Relaxed structures: TiCuAl2

Films of TiCuAl2 with (110) faces were cut to different thicknesses. Each has the bulk's composition, and bare surfaces. Indices refer to the conventional cell of the ordered crystal (P4/mmm). The in-plane lattice was held at the bulk's, and all atoms relaxed.

The (110) surface of TiCuAl2 (P4/mmm), 4.0 Å film, relaxed in PBEsol (GPAW):
8
Lattice="7.0539 0 0 0 4.0335 0 0 0 15.0143" pbc="T T F"
Cu 3.527 0 6.331
Al 2.05 2.017 6.548
Al 5.004 2.017 6.548
Ti 0 0 6.601
Ti 0 2.017 8.413
Al 2.05 0 8.466
Al 5.004 0 8.466
Cu 3.527 2.017 8.684

The (110) surface of TiCuAl2 (P4/mmm), 6.0 Å film, relaxed in PBEsol (GPAW):
12
Lattice="7.0539 0 0 0 4.0335 0 0 0 17.0286" pbc="T T F"
Ti 0 0 6.529
Cu 3.527 0 6.54
Al 2.006 2.017 6.462
Al 5.048 2.017 6.462
Al 1.948 0 8.514
Al 5.105 0 8.514
Ti 0 2.017 8.514
Cu 3.527 2.017 8.514
Ti 0 0 10.499
Cu 3.527 0 10.489
Al 2.006 2.017 10.567
Al 5.048 2.017 10.567

The (110) surface of TiCuAl2 (P4/mmm), 8.1 Å film, relaxed in PBEsol (GPAW):
16
Lattice="7.0539 0 0 0 4.0335 0 0 0 19.0429" pbc="T T F"
Ti 0 0 6.548
Cu 3.527 0 6.492
Al 2.023 2.017 6.466
Al 5.031 2.017 6.466
Al 1.947 0 8.47
Al 5.107 0 8.47
Ti 0 2.017 8.477
Cu 3.527 2.017 8.593
Cu 3.527 0 10.45
Ti 0 0 10.566
Al 1.947 2.017 10.573
Al 5.107 2.017 10.573
Ti 0 2.017 12.495
Al 2.023 0 12.577
Al 5.031 0 12.577
Cu 3.527 2.017 12.551
